Crystal record: KNaFe4As4 (Cmmm)

The starting structure is that of KFe2As2 (I4/mmm), with 1/2 of the K replaced by Na in one ordered arrangement.

VASP relaxed the cell in PBE, with PBE PAW potentials (Na_pv, K_sv, Fe, As), a 450 eV cutoff, Gaussian smearing of 0.1 eV. That geometry also served for LDA (GPAW).

Computing times, on virtual CPUs of a shared server
Method | k-points | One run
PBE (VASP) | 7×7×7 | not given
LDA (GPAW) | 7×7×7 | 43 min on 4 CPUs
One run is the wall time to compute the 10-atom cell from scratch, at fixed geometry with those k-points, plus any analysis of its bands, orbitals and charges, which differs between methods.

The density of states is a broadened average over interpolated bands, and can be 20% or more from the value at the Fermi level itself. The spins were started parallel.

data_KNaFe4As4
_symmetry_space_group_name_H-M 'Cmmm'
_symmetry_Int_Tables_number 65
_cell_length_a 5.265
_cell_length_b 13.659
_cell_length_c 5.265
_cell_angle_alpha 90
_cell_angle_beta 90
_cell_angle_gamma 90
loop_
_atom_site_label
_atom_site_fract_x
_atom_site_fract_y
_atom_site_fract_z
Na1 0 0.5 0.5
K1 0 0 0
Fe1 0.25 0.25 0.2498
As1 0 0.3538 0
As2 0 0.1462 0.5

Method | Formation energy (eV/atom) | Spin moment per atom (μB) | Volume per atom (Å³) | Density of states at E_F (states/eV per atom)
PBE | −0.257 | 0.32 | 18.93 | 0.86
LDA | n/a | 0.27 | n/a | 0.94

It has no band gap in PBE, and the states at the Fermi level are mainly Fe d.

In PBE an antiparallel order lies 14 meV per Fe atom lower.